Relaxed structures: Pb2TiSnO6

Hydrostatic pressure was applied to Pb2TiSnO6. The atoms and the lattice relaxed at each pressure.

Pb2TiSnO6 (P4/mmm), at 5 GPa, relaxed in PBEsol (VASP):
{"group": "P4/mmm", "cell": {"a": 3.974, "c": 7.899}, "sites": [["O", "2e", 0, 0.5, 0.5], ["O", "2f", 0, 0.5, 0], ["O", "2g", 0, 0, 0.2408], ["Pb", "2h", 0.5, 0.5, 0.2403], ["Sn", "1b", 0, 0, 0.5], ["Ti", "1a", 0, 0, 0]]}

Pb2TiSnO6 (P4/mmm), at 10 GPa, relaxed in PBEsol (VASP):
{"group": "P4/mmm", "cell": {"a": 3.941, "c": 7.839}, "sites": [["O", "2e", 0, 0.5, 0.5], ["O", "2f", 0, 0.5, 0], ["O", "2g", 0, 0, 0.2411], ["Pb", "2h", 0.5, 0.5, 0.2408], ["Sn", "1b", 0, 0, 0.5], ["Ti", "1a", 0, 0, 0]]}

Pb2TiSnO6 (P4/mmm), at 15 GPa, relaxed in PBEsol (VASP):
{"group": "P4/mmm", "cell": {"a": 3.913, "c": 7.784}, "sites": [["O", "2e", 0, 0.5, 0.5], ["O", "2f", 0, 0.5, 0], ["O", "2g", 0, 0, 0.2412], ["Pb", "2h", 0.5, 0.5, 0.2411], ["Sn", "1b", 0, 0, 0.5], ["Ti", "1a", 0, 0, 0]]}
